Relaxed structures: SnGe

One point defect at a time was put into strained SnGe: Sn vacancy; C interstitial. The perfect cell has 36 atoms. Its lattice was held, and the atoms relaxed.

SnGe (Fmmm), under +3% of biaxial strain in the (001) plane, relaxed in PBE:
{"group": "Fmmm", "cell": {"a": 5.647, "b": 6.284, "c": 11.222}, "sites": [["Ge", "8h", 0, 0.2129, 0], ["Sn", "8i", 0, 0, 0.2982]]}

A neutral Sn vacancy in SnGe (Fmmm), under +3% of biaxial strain in the (001) plane, 36-atom cell, relaxed in PBE:
{"group": "Fmm2", "cell": {"a": 16.941, "b": 18.853, "c": 11.222}, "sites": [["Ge", "8c", 0, 0.0697, 0.6511], ["Ge", "8c", 0, 0.1019, 0.1889], ["Ge", "8c", 0, 0.237, 0.1395], ["Ge", "16e", 0.1536, 0.0697, 0.192], ["Ge", "16e", 0.1596, 0.0956, 0.6576], ["Ge", "16e", 0.1683, 0.2366, 0.6649], ["Sn", "4a", 0, 0, 0.987], ["Sn", "8c", 0, 0.1583, 0.4453], ["Sn", "8c", 0, 0.1706, 0.8478], ["Sn", "8d", 0.1608, 0, 0.859], ["Sn", "8d", 0.1732, 0, 0.4547], ["Sn", "16e", 0.1603, 0.1565, 0.9754], ["Sn", "16e", 0.1733, 0.1759, 0.3779]]}

A neutral C interstitial in SnGe (Fmmm), under +3% of biaxial strain in the (001) plane, 36-atom cell, relaxed in PBE:
{"group": "C2", "cell": {"a": 16.941, "b": 11.222, "c": 12.673, "beta": 131.94}, "sites": [["C", "2b", 0, 0.0662, 0.5], ["Ge", "4c", 0.0529, 0.9923, 0.8159], ["Ge", "4c", 0.0723, 0.9694, 0.4543], ["Ge", "4c", 0.0777, 0.9911, 0.1404], ["Ge", "4c", 0.0914, 0.52, 0.5293], ["Ge", "4c", 0.0944, 0.5227, 0.1941], ["Ge", "4c", 0.1007, 0.5185, 0.8726], ["Ge", "4c", 0.2231, 0.4923, 0.1468], ["Ge", "4c", 0.2371, 0.5017, 0.8106], ["Ge", "4c", 0.2419, 0.5098, 0.4744], ["Sn", "2a", 0, 0.3164, 0], ["Sn", "2a", 0, 0.7225, 0], ["Sn", "4c", 0.0115, 0.7182, 0.3337], ["Sn", "4c", 0.0122, 0.3332, 0.3289], ["Sn", "4c", 0.1358, 0.1813, 0.6767], ["Sn", "4c", 0.1583, 0.199, 0.9899], ["Sn", "4c", 0.1647, 0.201, 0.3221], ["Sn", "4c", 0.1676, 0.7894, 0.6777], ["Sn", "4c", 0.1713, 0.8005, 0.9979], ["Sn", "4c", 0.2028, 0.789, 0.352]]}
